Relaxed structures: LaNiGe2

In LaNiGe2, every Ni atom was replaced by Cu, Ru or Au. Each began in the structure of LaNiGe2, and the atoms and the lattice relaxed within its symmetry.

LaNiGe2 (R-3m), relaxed in r2SCAN (our DFT code):
{"group": "R-3m", "cell": {"a": 4.049, "c": 16.484}, "sites": [["Ge", "6c", 0, 0, 0.2124], ["La", "3a", 0, 0, 0], ["Ni", "3b", 0, 0, 0.5]]}

LaNiGe2 (R-3m), relaxed in PBEsol (our DFT code):
{"group": "R-3m", "cell": {"a": 4.031, "c": 16.172}, "sites": [["Ge", "6c", 0, 0, 0.213], ["La", "3a", 0, 0, 0], ["Ni", "3b", 0, 0, 0.5]]}

LaNiGe2 (R-3m), relaxed in LDA (GPAW):
{"group": "R-3m", "cell": {"a": 3.99, "c": 16.1}, "sites": [["Ge", "6c", 0, 0, 0.213], ["La", "3a", 0, 0, 0], ["Ni", "3b", 0, 0, 0.5]]}

LaNiGe2 (R-3m), relaxed in SG4 (VASP):
{"group": "R-3m", "cell": {"a": 4.034, "c": 16.113}, "sites": [["Ge", "6c", 0, 0, 0.2128], ["La", "3a", 0, 0, 0], ["Ni", "3b", 0, 0, 0.5]]}

LaNiGe2 (R-3m), relaxed in r2SCAN+rVV10 (our DFT code):
{"group": "R-3m", "cell": {"a": 4.036, "c": 16.398}, "sites": [["Ge", "6c", 0, 0, 0.2125], ["La", "3a", 0, 0, 0], ["Ni", "3b", 0, 0, 0.5]]}

LaNiGe2 (R-3m), relaxed in HSE12s (our DFT code):
{"group": "R-3m", "cell": {"a": 4.039, "c": 16.475}, "sites": [["Ge", "6c", 0, 0, 0.2113], ["La", "3a", 0, 0, 0], ["Ni", "3b", 0, 0, 0.5]]}

LaNiGe2 (R-3m), relaxed in HSE06 (our DFT code):
{"group": "R-3m", "cell": {"a": 4.049, "c": 16.397}, "sites": [["Ge", "6c", 0, 0, 0.2118], ["La", "3a", 0, 0, 0], ["Ni", "3b", 0, 0, 0.5]]}

LaCuGe2 (R-3m), relaxed in PBEsol (our DFT code):
{"group": "R-3m", "cell": {"a": 4.126, "c": 16.025}, "sites": [["Cu", "3b", 0, 0, 0.5], ["Ge", "6c", 0, 0, 0.2158], ["La", "3a", 0, 0, 0]]}

LaCuGe2 (R-3m), relaxed in LDA (GPAW):
{"group": "R-3m", "cell": {"a": 4.087, "c": 15.935}, "sites": [["Cu", "3b", 0, 0, 0.5], ["Ge", "6c", 0, 0, 0.2159], ["La", "3a", 0, 0, 0]]}

LaCuGe2 (R-3m), relaxed in HSE06 (our DFT code):
{"group": "R-3m", "cell": {"a": 4.169, "c": 16.207}, "sites": [["Cu", "3b", 0, 0, 0.5], ["Ge", "6c", 0, 0, 0.2151], ["La", "3a", 0, 0, 0]]}

LaRuGe2 (R-3m), relaxed in PBEsol (our DFT code):
{"group": "R-3m", "cell": {"a": 4.199, "c": 15.6}, "sites": [["Ge", "6c", 0, 0, 0.2145], ["La", "3a", 0, 0, 0], ["Ru", "3b", 0, 0, 0.5]]}

LaRuGe2 (R-3m), relaxed in LDA (GPAW):
{"group": "R-3m", "cell": {"a": 4.167, "c": 15.496}, "sites": [["Ge", "6c", 0, 0, 0.2146], ["La", "3a", 0, 0, 0], ["Ru", "3b", 0, 0, 0.5]]}

LaRuGe2 (R-3m), relaxed in HSE06 (our DFT code):
{"group": "R-3m", "cell": {"a": 4.194, "c": 15.925}, "sites": [["Ge", "6c", 0, 0, 0.2132], ["La", "3a", 0, 0, 0], ["Ru", "3b", 0, 0, 0.5]]}

LaAuGe2 (R-3m), relaxed in PBEsol (our DFT code):
{"group": "R-3m", "cell": {"a": 4.287, "c": 16.031}, "sites": [["Au", "3b", 0, 0, 0.5], ["Ge", "6c", 0, 0, 0.2256], ["La", "3a", 0, 0, 0]]}

LaAuGe2 (R-3m), relaxed in LDA (GPAW):
{"group": "R-3m", "cell": {"a": 4.25, "c": 15.97}, "sites": [["Au", "3b", 0, 0, 0.5], ["Ge", "6c", 0, 0, 0.2263], ["La", "3a", 0, 0, 0]]}

LaAuGe2 (R-3m), relaxed in SG4 (VASP):
{"group": "R-3m", "cell": {"a": 4.287, "c": 15.908}, "sites": [["Au", "3b", 0, 0, 0.5], ["Ge", "6c", 0, 0, 0.225], ["La", "3a", 0, 0, 0]]}

LaAuGe2 (R-3m), relaxed in r2SCAN+rVV10 (our DFT code):
{"group": "R-3m", "cell": {"a": 4.274, "c": 16.441}, "sites": [["Au", "3b", 0, 0, 0.5], ["Ge", "6c", 0, 0, 0.2259], ["La", "3a", 0, 0, 0]]}

LaAuGe2 (R-3m), relaxed in HSE12s (our DFT code):
{"group": "R-3m", "cell": {"a": 4.306, "c": 16.354}, "sites": [["Au", "3b", 0, 0, 0.5], ["Ge", "6c", 0, 0, 0.2243], ["La", "3a", 0, 0, 0]]}

LaAuGe2 (R-3m), relaxed in HSE06 (our DFT code):
{"group": "R-3m", "cell": {"a": 4.302, "c": 16.341}, "sites": [["Au", "3b", 0, 0, 0.5], ["Ge", "6c", 0, 0, 0.2249], ["La", "3a", 0, 0, 0]]}

LaRuGe2 (R-3m), held on the lattice of LaNiGe2, relaxed in r2SCAN (our DFT code):
{"group": "R-3m", "cell": {"a": 4.049, "c": 16.483}, "sites": [["Ge", "6c", 0, 0, 0.2148], ["La", "3a", 0, 0, 0], ["Ru", "3b", 0, 0, 0.5]]}

LaRuGe2 (R-3m), held on the lattice of LaNiGe2, relaxed in PBEsol (our DFT code):
{"group": "R-3m", "cell": {"a": 4.031, "c": 16.172}, "sites": [["Ge", "6c", 0, 0, 0.2158], ["La", "3a", 0, 0, 0], ["Ru", "3b", 0, 0, 0.5]]}

LaRuGe2 (R-3m), held on the lattice of LaNiGe2, relaxed in LDA (GPAW):
{"group": "R-3m", "cell": {"a": 3.99, "c": 16.099}, "sites": [["Ge", "6c", 0, 0, 0.2163], ["La", "3a", 0, 0, 0], ["Ru", "3b", 0, 0, 0.5]]}

LaRuGe2 (R-3m), held on the lattice of LaNiGe2, relaxed in HSE06 (our DFT code):
{"group": "R-3m", "cell": {"a": 4.048, "c": 16.397}, "sites": [["Ge", "6c", 0, 0, 0.2143], ["La", "3a", 0, 0, 0], ["Ru", "3b", 0, 0, 0.5]]}
